YScCS (P63mc)

This crystal was derived from YScCSe (P63mc) by replacing Se by S.

We optimised the atoms and lattice with plane-wave PBEsol in our DFT code, keeping the symmetry. For comparison we relaxed it with the machine-learned potential PET-MAD-S 1.6, r2SCAN (our DFT code) and mBEEF (VASP).

Computing times, on virtual CPUs of a shared Intel Xeon server
Method | k-points | One run
PBEsol (our DFT code) | 11×11×3 | 43 s on 1 CPU
r2SCAN (our DFT code) | 11×11×3 | 51 s on 1 CPU
mBEEF (VASP) | 11×11×3 | not given
HSE06 (our DFT code) | 9×9×3 | 97 s on 4 CPUs
PET-MAD-S 1.6 | n/a | under 1 s on 1 CPU
One run is the wall time to compute the 8-atom cell from scratch, at fixed geometry with those k-points, plus any analysis of its bands, orbitals and charges, which differs between methods.

The formation energy's elemental references include diamond-cubic C and the S8 molecule. mBEEF is a meta-GGA that was fitted to molecules, solids and adsorption together. mBEEF typically makes a semiconductor's gap 0.5 eV too narrow. The density of states is a broadened average over interpolated bands, and can be 20% or more from the value at the Fermi level itself.

The crystal is hexagonal, P63mc (No. 186), with a = 3.543 Å, c = 12.297 Å. Its sites are C 2a (0, 0, 0.3950); Sc 2b (1/3, 2/3, 0.2970); S 2b (2/3, 1/3, 0.1594); Y 2b (1/3, 2/3, 0.0045).

Property | PBEsol | PET-MAD-S 1.6 | r2SCAN | mBEEF
Band gap (eV) | 0.00 | n/a | 0.21 | 0.41
Formation energy (eV/atom) | −1.347 | −1.540 | −1.551 | −1.466
Volume per atom (Å³) | 16.71 | 17.35 | 17.26 | 17.36
Bulk modulus (GPa) | 122 | 106 | n/a | n/a
Density of states at E_F (states/eV per atom) | 0.06 | n/a | n/a | n/a
Shear modulus (GPa) | 83 | 81 | n/a | n/a
Debye temperature from elasticity (K) | 559 | 553 | n/a | n/a
Highest phonon at Γ (cm⁻¹) | 568 | 584 | n/a | n/a

It has no band gap in PBEsol, and the states at the Fermi level are mainly Sc d, Y d and C p.

At 0 K, PBEsol finds no imaginary vibration in a supercell of 256 atoms.